Relaxed structures: CsMgCuSe2

In CsMgCuSe2, a fraction x of the Cu atoms was replaced by Ag. Every composition used one cell of 10 atoms with 2 of these sites, and the atoms and the lattice relaxed.

CsMgCuSe2 (Cmme), relaxed in LDA (VASP):
{"group": "Cmme", "cell": {"a": 6.285, "b": 14.263, "c": 5.891}, "sites": [["Cs", "4g", 0, 0.25, 0.7691], ["Cu", "4c", 0, 0, 0], ["Mg", "4b", 0.25, 0, 0.5], ["Se", "8m", 0, 0.1085, 0.2748]]}

CsMgCuSe2 (Cmme), relaxed in WC (SIESTA):
{"group": "Cmme", "cell": {"a": 6.373, "b": 14.509, "c": 5.988}, "sites": [["Cs", "4g", 0, 0.25, 0.7681], ["Cu", "4c", 0, 0, 0], ["Mg", "4b", 0.25, 0, 0.5], ["Se", "8m", 0, 0.1096, 0.2767]]}

Cs2Mg2CuAgSe4 (C2/m), relaxed in PBEsol (our DFT code):
{"group": "C2/m", "cell": {"a": 14.528, "b": 6.384, "c": 6.12, "beta": 91.21}, "sites": [["Ag", "2a", 0, 0, 0], ["Cs", "4i", 0.2477, 0.5, 0.7723], ["Cu", "2b", 0, 0.5, 0], ["Mg", "4h", 0, 0.2494, 0.5], ["Se", "4i", 0.1042, 0.5, 0.2775], ["Se", "4i", 0.1131, 0, 0.7057]]}

Cs2Mg2CuAgSe4 (C2/m), relaxed in r2SCAN (our DFT code):
{"group": "C2/m", "cell": {"a": 14.735, "b": 6.442, "c": 6.263, "beta": 91.28}, "sites": [["Ag", "2a", 0, 0, 0], ["Cs", "4i", 0.2479, 0.5, 0.7727], ["Cu", "2b", 0, 0.5, 0], ["Mg", "4h", 0, 0.2493, 0.5], ["Se", "4i", 0.1001, 0.5, 0.2791], ["Se", "4i", 0.1098, 0, 0.703]]}

Cs2Mg2CuAgSe4 (C2/m), relaxed in LDA (VASP):
{"group": "C2/m", "cell": {"a": 14.251, "b": 6.261, "c": 6.048, "beta": 91.18}, "sites": [["Ag", "2a", 0, 0, 0], ["Cs", "4i", 0.2482, 0.5, 0.775], ["Cu", "2b", 0, 0.5, 0], ["Mg", "4h", 0, 0.2496, 0.5], ["Se", "4i", 0.1062, 0.5, 0.277], ["Se", "4i", 0.115, 0, 0.7064]]}

Cs2Mg2CuAgSe4 (C2/m), relaxed in WC (SIESTA):
{"group": "C2/m", "cell": {"a": 14.522, "b": 6.35, "c": 6.153, "beta": 91.21}, "sites": [["Ag", "2a", 0, 0, 0], ["Cs", "4i", 0.248, 0.5, 0.7724], ["Cu", "2b", 0, 0.5, 0], ["Mg", "4h", 0, 0.2498, 0.5], ["Se", "4i", 0.1071, 0.5, 0.2787], ["Se", "4i", 0.1157, 0, 0.7049]]}

CsMgAgSe2 (Cmme), relaxed in PBEsol (our DFT code):
{"group": "Cmme", "cell": {"a": 6.363, "b": 14.528, "c": 6.297}, "sites": [["Ag", "4c", 0, 0, 0], ["Cs", "4g", 0, 0.25, 0.7736], ["Mg", "4b", 0.25, 0, 0.5], ["Se", "8m", 0, 0.1105, 0.2954]]}

CsMgAgSe2 (Cmme), relaxed in LDA (VASP):
{"group": "Cmme", "cell": {"a": 6.245, "b": 14.239, "c": 6.209}, "sites": [["Ag", "4c", 0, 0, 0], ["Cs", "4g", 0, 0.25, 0.7782], ["Mg", "4b", 0.25, 0, 0.5], ["Se", "8m", 0, 0.1127, 0.295]]}
